Relaxed structures: YGaN2

In YGaN2, every Ga atom was replaced by Al, Sc or In. Each began in the structure of YGaN2, and the atoms and the lattice relaxed within its symmetry.

YAlN2 (P-4m2), held on the lattice of YGaN2, relaxed in PBEsol (VASP):
{"group": "P-4m2", "cell": {"a": 3.457, "c": 4.833}, "sites": [["Al", "1a", 0, 0, 0], ["N", "2g", 0, 0.5, 0.2054], ["Y", "1c", 0.5, 0.5, 0.5]]}
